Relaxed structures: Mg3La4Ag

One point defect at a time was put into Mg3La4Ag: La vacancy (14-fold site); La interstitial; N interstitial. The perfect cell has 32 atoms. Its lattice was held, and the atoms relaxed.

Mg3La4Ag (P4/mmm), relaxed in PBEsol:
{"group": "P4/mmm", "cell": {"a": 3.893, "c": 15.254}, "sites": [["Ag", "1d", 0.5, 0.5, 0.5], ["La", "2g", 0, 0, 0.1288], ["La", "2g", 0, 0, 0.3855], ["Mg", "1c", 0.5, 0.5, 0], ["Mg", "2h", 0.5, 0.5, 0.2544]]}

A neutral La vacancy (14-fold site) in Mg3La4Ag (P4/mmm), 32-atom cell, relaxed in PBEsol:
{"group": "I4mm", "cell": {"a": 7.786, "c": 30.507}, "sites": [["Ag", "8c", 0.2152, 0.2152, 0.7515], ["La", "2a", 0, 0, 0.0599], ["La", "2a", 0, 0, 0.2716], ["La", "2a", 0, 0, 0.4397], ["La", "2a", 0, 0, 0.5706], ["La", "2a", 0, 0, 0.6844], ["La", "2a", 0, 0, 0.8171], ["La", "2a", 0, 0, 0.9299], ["La", "4b", 0, 0.5, 0.0684], ["La", "4b", 0, 0.5, 0.1987], ["La", "4b", 0, 0.5, 0.3052], ["La", "4b", 0, 0.5, 0.4345], ["Mg", "8c", 0.2172, 0.2172, 0.1357], ["Mg", "8c", 0.2208, 0.2208, 0.3672], ["Mg", "8c", 0.2485, 0.2485, 0.5007]]}

A neutral La vacancy (14-fold site) in Mg3La4Ag (P4/mmm), 32-atom cell, relaxed in r2SCAN:
{"group": "I4mm", "cell": {"a": 7.91, "c": 31.132}, "sites": [["Ag", "8c", 0.2199, 0.2199, 0.7517], ["La", "2a", 0, 0, 0.059], ["La", "2a", 0, 0, 0.2783], ["La", "2a", 0, 0, 0.4396], ["La", "2a", 0, 0, 0.5685], ["La", "2a", 0, 0, 0.6861], ["La", "2a", 0, 0, 0.8146], ["La", "2a", 0, 0, 0.9304], ["La", "4b", 0, 0.5, 0.0674], ["La", "4b", 0, 0.5, 0.1977], ["La", "4b", 0, 0.5, 0.3061], ["La", "4b", 0, 0.5, 0.4353], ["Mg", "8c", 0.2188, 0.2188, 0.1339], ["Mg", "8c", 0.2231, 0.2231, 0.3685], ["Mg", "8c", 0.2484, 0.2484, 0.5003]]}

A neutral La interstitial in Mg3La4Ag (P4/mmm), 32-atom cell, relaxed in PBEsol:
33
Lattice="0 7.7856 0 -7.7856 0 0 3.8928 3.8928 15.2535" pbc="T T T"
Mg -1.998 1.995 0.135
Mg -1.891 5.798 0.155
La 0.065 3.936 1.942
La -4.061 7.79 1.927
La 0.16 7.858 1.88
La -3.959 3.997 1.952
Mg -1.959 1.919 3.58
Mg -1.894 6.118 3.591
Mg -5.855 2.076 3.957
Mg -5.924 5.907 4.081
La -3.506 4.119 5.646
La -0.52 4.118 5.684
La -3.755 7.931 5.752
La -0.146 8.011 5.847
Ag -5.916 2.952 6.604
Ag -5.901 5.683 7.271
Ag -1.976 6.09 7.645
Ag -2.133 9.501 7.969
La -5.539 8.529 8.204
La -0.054 3.835 9.174
La -3.894 3.936 9.238
La -0.114 7.615 9.737
La -3.61 7.403 9.94
Mg 1.988 9.783 11.325
Mg -1.97 9.909 11.44
Mg 1.835 5.611 11.45
Mg -1.768 5.452 11.644
La -3.938 7.725 13.338
La 0.032 7.794 13.311
La -3.958 3.886 13.434
La 0.12 3.745 13.493
Mg -1.875 5.894 15.165
Mg -1.992 9.671 15.173

A neutral N interstitial in Mg3La4Ag (P4/mmm), 32-atom cell, relaxed in PBEsol:
{"group": "Imm2", "cell": {"a": 7.786, "b": 7.786, "c": 30.507}, "sites": [["Ag", "4c", 0.2359, 0, 0.2498], ["Ag", "4c", 0.2495, 0, 0.7482], ["La", "4d", 0, 0.2506, 0.5645], ["La", "4d", 0, 0.252, 0.1923], ["La", "4d", 0, 0.2544, 0.9382], ["La", "4d", 0, 0.2552, 0.6916], ["La", "4d", 0, 0.2578, 0.0626], ["La", "4d", 0, 0.258, 0.8027], ["La", "4d", 0, 0.2707, 0.313], ["La", "4d", 0, 0.2714, 0.4286], ["Mg", "4c", 0.2239, 0, 0.8713], ["Mg", "4c", 0.2319, 0, 0.4977], ["Mg", "4c", 0.241, 0.5, 0.8723], ["Mg", "4c", 0.2412, 0, 0.1256], ["Mg", "4c", 0.2476, 0.5, 0.5], ["Mg", "4c", 0.2481, 0, 0.6272], ["N", "2b", 0, 0.5, 0.3686]]}

A neutral N interstitial in Mg3La4Ag (P4/mmm), 32-atom cell, relaxed in r2SCAN:
{"group": "Imm2", "cell": {"a": 7.91, "b": 7.91, "c": 31.132}, "sites": [["Ag", "4c", 0.2425, 0, 0.2494], ["Ag", "4c", 0.2484, 0, 0.7483], ["La", "4d", 0, 0.2496, 0.5649], ["La", "4d", 0, 0.2512, 0.1925], ["La", "4d", 0, 0.2521, 0.938], ["La", "4d", 0, 0.2543, 0.6905], ["La", "4d", 0, 0.2574, 0.8038], ["La", "4d", 0, 0.2582, 0.0622], ["La", "4d", 0, 0.2703, 0.3137], ["La", "4d", 0, 0.2712, 0.4287], ["Mg", "4c", 0.2297, 0, 0.8715], ["Mg", "4c", 0.2315, 0, 0.4973], ["Mg", "4c", 0.2387, 0, 0.1251], ["Mg", "4c", 0.2413, 0.5, 0.8732], ["Mg", "4c", 0.2452, 0.5, 0.5001], ["Mg", "4c", 0.248, 0.5, 0.127], ["N", "2b", 0, 0.5, 0.3673]]}
